Ag5Sn2 (P-1)

This crystal was modelled from Ag5Al2 (P-1) by replacing Al by Zn, then replacing Zn by Sn.

Method
VASP relaxed the cell in r2SCAN, with PBE PAW potentials (Ag, Sn_d), a 450 eV cutoff, Gaussian smearing of 0.1 eV. A copy was also relaxed with PBEsol (VASP) and the machine-learned potential PET-MAD-S 1.6.

Computing times, on virtual CPUs of a shared Intel Xeon server
Method | k-points | One run
r2SCAN (VASP) | 8×8×7 | not given
r2SCAN (GPAW) | 8×8×7 | 10 min on 8 CPUs
PBEsol (VASP) | 8×8×7 | not given
r2SCAN-L (VASP) | 8×8×7 | not given
PET-MAD-S 1.6 | n/a | under 1 s on 1 CPU
One run is the wall time to compute the 7-atom cell from scratch, at fixed geometry with those k-points, plus any analysis of its bands, orbitals and charges, which differs between methods.

The density of states is a broadened average over interpolated bands, and can be 20% or more from the value at the Fermi level itself.

Structure
Triclinic, P-1 (No. 2), with a = 5.126 Å, b = 5.159 Å, c = 5.426 Å, α = 100.5°, β = 101.3°, γ = 98.3°
Sn 2i (0.579, 0.159, 0.289)
Ag 1a (0, 0, 0), 2i (0.139, 0.282, 0.581), 2i (0.278, 0.567, 0.136)

Properties
Property | Method and value
Formation energy (eV/atom) | r2SCAN gives 0.075, PBEsol gives −0.002, PET-MAD-S 1.6 gives 0.064
Volume per atom (Å³) | r2SCAN gives 19.43, PBEsol gives 18.71, PET-MAD-S 1.6 gives 19.45
Bulk modulus (GPa) | PET-MAD-S 1.6 gives 71
Density of states at E_F (states/eV per atom) | r2SCAN gives 0.30, PBEsol gives 0.32

It has no band gap in r2SCAN, and the states at the Fermi level are mainly Sn p, Ag d and Ag p.

Stability
At 0 K, PET-MAD-S 1.6 finds no imaginary vibration in a supercell of 56 atoms. In r2SCAN it is unstable against its elements.